Cubic HfNi4Au from first principles

The starting structure is a calculated one, made by putting other elements into a structure from the Materials Project or the Crystallography Open Database and relaxing it with the learned potential PET-OMat.

We optimised the atoms and lattice with plane-wave r2SCAN in our DFT code, keeping the symmetry. For comparison we relaxed it with the hybrid HSE06 (our DFT code).

Computing times, on virtual CPUs of a shared AMD EPYC server
Method | k-points | One run
r2SCAN (our DFT code) | 10×10×10 | 53 s on 1 CPU
r2SCAN+rVV10 (VASP) | 10×10×10 | not given
OFR2 (VASP) | 10×10×10 | not given
HSE06 (our DFT code) | 8×8×8 | 55 s on 6 CPUs
PBEsol+DMFT (w2dynamics) | 16×16×16 | not given
One run is the wall time to compute the 6-atom cell from scratch, at fixed geometry with those k-points, plus any analysis of its bands, orbitals and charges, which differs between methods. DMFT's k-points and times are for primitive cells, which can have fewer atoms, and one run covers its bands and all the iterations of its loop.

The properties listed below are for a state with no moment on Ni. The plasma energy is the unscreened one, from the bands' slopes on the Fermi surface, which was sampled on a fine grid of its own, and not on the k-mesh. It is not the plasmon's energy, which is shifted by transitions between bands. Among metals that have been measured, Drude fits to optical data mostly come within 10% of such values for simple and noble metals. They are up to about 40% lower for transition metals and their compounds, and lower still for strongly correlated ones. Spin-orbit coupling can matter with Au and Hf: in tests on metals with 5d elements, it lowered the plasma energy by 5% typically and 17% at most. The resistivity is only the part that phonons cause in a perfect, ordered crystal, by the Boltzmann equation with harmonic phonons and no thermal expansion. In tests, half of 74 compounds measured 1.1 to 2 times r2SCAN's value, or 1.2 to 2.1 times PBEsol's, in part from their defects. A quarter measured more, carbides often several times as much, and a few about a third less than was computed. Spin-orbit coupling is left out, and can matter with Au or Hf: in tests with Ta, W, Re, Ir and Pt, leaving it out put the resistivity 4 to 36% low. HSE06 tends to make a metal's bands too wide and its moments too large, so a GGA is often nearer to measurement.

The crystal is cubic (F-43m). Its primitive cell in POSCAR format:
HfNi4Au
1.0
0 3.3746 3.3746
3.3746 0 3.3746
3.3746 3.3746 0
Ni Hf Au
4 1 1
Direct
0.3754 0.8737 0.3754
0.3754 0.3754 0.8737
0.3754 0.3754 0.3754
0.8737 0.3754 0.3754
0 0 0
0.75 0.75 0.75

At 0 K, r2SCAN finds no imaginary vibration in a supercell of 162 atoms.

Formation energy (eV/atom): r2SCAN gives −0.427, HSE06 gives −0.352
Volume per atom (Å³): r2SCAN gives 12.81, HSE06 gives 12.84
Resistivity from phonons at 300 K (mean over directions), in μΩ cm: r2SCAN gives 12.5
Drude plasma energy (mean over directions), in eV: r2SCAN gives 3.65

It has no band gap in r2SCAN, and the states at the Fermi level are mainly Ni d. It has none in HSE06 either. BLYP in the program Quantum ESPRESSO disagrees on the volume per atom, giving 13.83 Å³. Dynamical mean-field theory (PBEsol+DMFT in w2dynamics; U = 8.5 eV and J = 0.93 eV on Ni d) describes the paramagnet at 600 K. Such results depend on U and J. The paramagnet is a Fermi liquid. It has a mass enhancement of 1.5 and no large unscreened d moment.